YScPd2 (Fm-3m)

YScPd2 was modelled from YScCu2 (Fm-3m) by replacing Cu by Pd.

r2SCAN: meta-GGA DFT (our DFT code), gave the structure
HSE06: hybrid DFT (our DFT code), relaxed for itself

Computing times, on virtual CPUs of a shared AMD EPYC server
Method | k-points | One run
r2SCAN (our DFT code) | 10×10×10 | 23 s on 1 CPU
SCAN (VASP) | 10×10×10 | not given
HSE06 (our DFT code) | 8×8×8 | 30 s on 4 CPUs
PBEsol+DMFT (w2dynamics) | 16×16×16 | not given
One run is the wall time to compute the 4-atom cell from scratch, at fixed geometry with those k-points, plus any analysis of its bands, orbitals and charges, which differs between methods. DMFT's k-points and times are for primitive cells, which can have fewer atoms, and one run covers its bands and all the iterations of its loop.

The plasma energy is the unscreened one, from the bands' slopes on the Fermi surface, which was sampled on a fine grid of its own, and not on the k-mesh. It is not the plasmon's energy, which is shifted by transitions between bands. Among metals that have been measured, Drude fits to optical data mostly come within 10% of such values for simple and noble metals. They are up to about 40% lower for transition metals and their compounds, and lower still for strongly correlated ones. The resistivity is only the part that phonons cause in a perfect, ordered crystal, by the Boltzmann equation with harmonic phonons and no thermal expansion. ABINIT's is scaled to our DFT code's PBEsol plasma energy. In tests, half of 74 compounds measured 1.1 to 2 times r2SCAN's value, or 1.2 to 2.1 times PBEsol's, in part from their defects. A quarter measured more, carbides often several times as much, and a few about a third less than was computed. HSE06 tends to make a metal's bands too wide and its moments too large, so a GGA is often nearer to measurement.

Formation energy (eV/atom): r2SCAN gives −0.892, HSE06 gives −1.010
Volume per atom (Å³): r2SCAN gives 19.68, HSE06 gives 19.83
Resistivity from phonons at 300 K (mean over directions), in μΩ cm: r2SCAN gives 12.8
Drude plasma energy (mean over directions), in eV: r2SCAN gives 6.55

It has no band gap in r2SCAN. It has none in HSE06 either. Dynamical mean-field theory (PBEsol+DMFT in w2dynamics; U = 5.1 eV and J = 0.7 eV on Pd d) describes the paramagnet at 600 K. Such results depend on U and J. The paramagnet is a Fermi liquid. It has a mass enhancement of 1.0 and no large unscreened d moment.

At 0 K, r2SCAN finds no imaginary vibration in a supercell of 256 atoms.

data_YScPd2
_symmetry_space_group_name_H-M 'Fm-3m'
_symmetry_Int_Tables_number 225
_cell_length_a 6.804
_cell_length_b 6.804
_cell_length_c 6.804
_cell_angle_alpha 90
_cell_angle_beta 90
_cell_angle_gamma 90
loop_
_atom_site_label
_atom_site_fract_x
_atom_site_fract_y
_atom_site_fract_z
Sc1 0 0 0.5
Pd1 0.25 0.25 0.25
Y1 0 0 0